Relaxed structures: Ga15FeSe16

A second Fe atom was put on Ga sites at different distances from the first, in Fe-doped GaSe. All runs used one cell of 32 atoms, in which the atoms and the lattice relaxed.

Ga15FeSe16 (P3m1), spin-polarized, relaxed in PBE+D3(BJ) (VASP):
{"group": "P3m1", "cell": {"a": 7.574, "c": 15.538}, "sites": [["Fe", "1a", 0, 0, 0.4082], ["Ga", "1a", 0, 0, 0.5657], ["Ga", "1c", "2/3", "1/3", 0.0798], ["Ga", "1c", "2/3", "1/3", 0.9224], ["Ga", "3d", 0.0005, 0.5003, 0.4227], ["Ga", "3d", 0.1675, 0.335, 0.9219], ["Ga", "3d", 0.1677, 0.3353, 0.0794], ["Ga", "3d", 0.5001, 0.0001, 0.5795], ["Se", "1a", 0, 0, 0.1526], ["Se", "1a", 0, 0, 0.8482], ["Se", "1b", "1/3", "2/3", 0.3479], ["Se", "1b", "1/3", "2/3", 0.6549], ["Se", "3d", 0.3266, 0.1633, 0.6506], ["Se", "3d", 0.332, 0.166, 0.351], ["Se", "3d", 0.5003, 0.0005, 0.1552], ["Se", "3d", 0.5005, 0.0011, 0.8464]]}

Ga7FeSe8 (P3m1), close pair, spin-polarized, relaxed in PBE+D3(BJ) (VASP):
{"group": "P3m1", "cell": {"a": 7.55, "c": 15.473}, "sites": [["Fe", "1a", 0, 0, 0.4296], ["Fe", "1a", 0, 0, 0.5703], ["Ga", "1c", "2/3", "1/3", 0.0788], ["Ga", "1c", "2/3", "1/3", 0.9213], ["Ga", "3d", 0.0069, 0.5034, 0.5778], ["Ga", "3d", 0.0069, 0.5034, 0.4222], ["Ga", "3d", 0.1671, 0.3343, 0.9209], ["Ga", "3d", 0.1671, 0.3343, 0.0791], ["Se", "1a", 0, 0, 0.1541], ["Se", "1a", 0, 0, 0.8459], ["Se", "1b", "1/3", "2/3", 0.3414], ["Se", "1b", "1/3", "2/3", 0.6586], ["Se", "3d", 0.3227, 0.1613, 0.6445], ["Se", "3d", 0.3228, 0.1614, 0.3555], ["Se", "3d", 0.5006, 0.0011, 0.1551], ["Se", "3d", 0.5006, 0.0011, 0.8449]]}

Ga7FeSe8 (Cm), middle pair, spin-polarized, relaxed in PBE+D3(BJ) (VASP):
{"group": "Cm", "cell": {"a": 13.182, "b": 7.556, "c": 15.445, "beta": 90.2}, "sites": [["Fe", "2a", 0.3292, 0.5, 0.5932], ["Fe", "2a", 0.3328, 0, 0.5942], ["Ga", "2a", 0.0001, 0, 0.0781], ["Ga", "2a", 0.0001, 0.5, 0.0782], ["Ga", "2a", 0.3354, 0.5, 0.434], ["Ga", "2a", 0.3367, 0, 0.4337], ["Ga", "2a", 0.4996, 0.5, 0.9197], ["Ga", "2a", 0.4997, 0, 0.9197], ["Ga", "4b", 0.0838, 0.25, 0.4164], ["Ga", "4b", 0.0858, 0.2498, 0.5737], ["Ga", "4b", 0.248, 0.25, 0.9198], ["Ga", "4b", 0.2488, 0.2501, 0.0783], ["Se", "2a", 0.1641, 0.5, 0.6498], ["Se", "2a", 0.1658, 0, 0.6486], ["Se", "2a", 0.1718, 0.5, 0.3474], ["Se", "2a", 0.1725, 0, 0.348], ["Se", "2a", 0.3325, 0.5, 0.8452], ["Se", "2a", 0.3325, 0, 0.8453], ["Se", "2a", 0.3337, 0, 0.1529], ["Se", "2a", 0.3338, 0.5, 0.153], ["Se", "4b", 0.0819, 0.2499, 0.8432], ["Se", "4b", 0.0831, 0.2499, 0.1544], ["Se", "4b", 0.4147, 0.2504, 0.3504], ["Se", "4b", 0.4171, 0.2531, 0.6432]]}

Ga7FeSe8 (Cm), far pair, spin-polarized, relaxed in PBE+D3(BJ) (VASP):
{"group": "Cm", "cell": {"a": 13.139, "b": 7.595, "c": 15.429, "beta": 90.0}, "sites": [["Fe", "2a", 0.3344, 0, 0.5984], ["Fe", "2a", 0.3344, 0.5, 0.4015], ["Ga", "2a", 0.0006, 0, 0.9202], ["Ga", "2a", 0.0006, 0.5, 0.0798], ["Ga", "2a", 0.0008, 0.5, 0.9212], ["Ga", "2a", 0.0008, 0, 0.0788], ["Ga", "2a", 0.3335, 0.5, 0.5607], ["Ga", "2a", 0.3335, 0, 0.4393], ["Ga", "4b", 0.0833, 0.253, 0.5788], ["Ga", "4b", 0.0833, 0.247, 0.4212], ["Ga", "4b", 0.249, 0.2503, 0.9207], ["Ga", "4b", 0.249, 0.2497, 0.0793], ["Se", "2a", 0.1655, 0, 0.6512], ["Se", "2a", 0.1655, 0.5, 0.3489], ["Se", "2a", 0.1714, 0.5, 0.6494], ["Se", "2a", 0.1715, 0, 0.3506], ["Se", "2a", 0.3334, 0.5, 0.8458], ["Se", "2a", 0.3334, 0, 0.1542], ["Se", "2a", 0.3336, 0, 0.8467], ["Se", "2a", 0.3337, 0.5, 0.1533], ["Se", "4b", 0.0828, 0.2505, 0.8442], ["Se", "4b", 0.0828, 0.2495, 0.1558], ["Se", "4b", 0.4149, 0.2569, 0.6475], ["Se", "4b", 0.4149, 0.2431, 0.3525]]}
